Relaxed structures: PbBrI

In PbBrI, one I atom in 8 was replaced by Cl or Te. All runs used one cell of 24 atoms, in which the atoms and the lattice relaxed.

PbBrI (R-3m), relaxed in r2SCAN+rVV10:
{"group": "R-3m", "cell": {"a": 4.497, "c": 39.731}, "sites": [["Br", "6c", 0, 0, 0.2929], ["I", "6c", 0, 0, 0.1185], ["Pb", "3a", 0, 0, 0], ["Pb", "3b", 0, 0, 0.5]]}

Cl substituting for I in PbBrI (R-3m), 1 in 8, relaxed in r2SCAN+rVV10:
{"group": "R3m", "cell": {"a": 8.982, "c": 39.219}, "sites": [["Br", "3a", 0, 0, 0.2898], ["Br", "3a", 0, 0, 0.7048], ["Br", "9b", 0.1794, 0.3587, 0.0407], ["Br", "9b", 0.181, 0.3621, 0.6263], ["Cl", "3a", 0, 0, 0.872], ["I", "3a", 0, 0, 0.1207], ["I", "9b", 0.1689, 0.3378, 0.4524], ["I", "9b", 0.1697, 0.3394, 0.2168], ["Pb", "3a", 0, 0, 0.006], ["Pb", "3a", 0, 0, 0.5001], ["Pb", "9b", 0.0019, 0.5009, 0.9971], ["Pb", "9b", 0.0064, 0.5032, 0.5023]]}

Cl substituting for I in PbBrI (R-3m), 1 in 8, relaxed in rVV10:
{"group": "R3m", "cell": {"a": 9.06, "c": 38.972}, "sites": [["Br", "3a", 0, 0, 0.2107], ["Br", "3a", 0, 0, 0.7933], ["Br", "9b", 0.0174, 0.5087, 0.7912], ["Br", "9b", 0.0208, 0.5104, 0.209], ["Cl", "3a", 0, 0, 0.6262], ["I", "3a", 0, 0, 0.3802], ["I", "9b", 0.005, 0.5025, 0.3824], ["I", "9b", 0.0062, 0.5031, 0.6155], ["Pb", "3a", 0, 0, 0.0005], ["Pb", "3a", 0, 0, 0.4957], ["Pb", "9b", 0.1671, 0.3341, 0.8356], ["Pb", "9b", 0.1701, 0.3401, 0.3309]]}

Te substituting for I in PbBrI (R-3m), 1 in 8, spin-polarized, relaxed in r2SCAN+rVV10 (doubtful):
{"group": "R3m", "cell": {"a": 8.905, "c": 40.064}, "sites": [["Br", "3a", 0, 0, 0.207], ["Br", "3a", 0, 0, 0.7919], ["Br", "9b", 0.1683, 0.3366, 0.5406], ["Br", "9b", 0.1686, 0.3371, 0.1255], ["I", "3a", 0, 0, 0.6184], ["I", "9b", 0.1675, 0.335, 0.7151], ["I", "9b", 0.1679, 0.3358, 0.9517], ["Pb", "3a", 0, 0, 0.5005], ["Pb", "3a", 0, 0, 0.9987], ["Pb", "9b", 0.0005, 0.5002, 0.4995], ["Pb", "9b", 0.0083, 0.5041, 0.002], ["Te", "3a", 0, 0, 0.3803]]}

Te substituting for I in PbBrI (R-3m), 1 in 8, spin-polarized, relaxed in rVV10:
{"group": "R3m", "cell": {"a": 9.015, "c": 39.608}, "sites": [["Br", "3a", 0, 0, 0.2082], ["Br", "3a", 0, 0, 0.7908], ["Br", "9b", 0.1676, 0.3353, 0.5418], ["Br", "9b", 0.1681, 0.3361, 0.1242], ["I", "3a", 0, 0, 0.6172], ["I", "9b", 0.1677, 0.3353, 0.7163], ["I", "9b", 0.1679, 0.3358, 0.9503], ["Pb", "3a", 0, 0, 0.5002], ["Pb", "3a", 0, 0, 0.9985], ["Pb", "9b", 0.0004, 0.5002, 0.4996], ["Pb", "9b", 0.0083, 0.5041, 0.0021], ["Te", "3a", 0, 0, 0.3823]]}
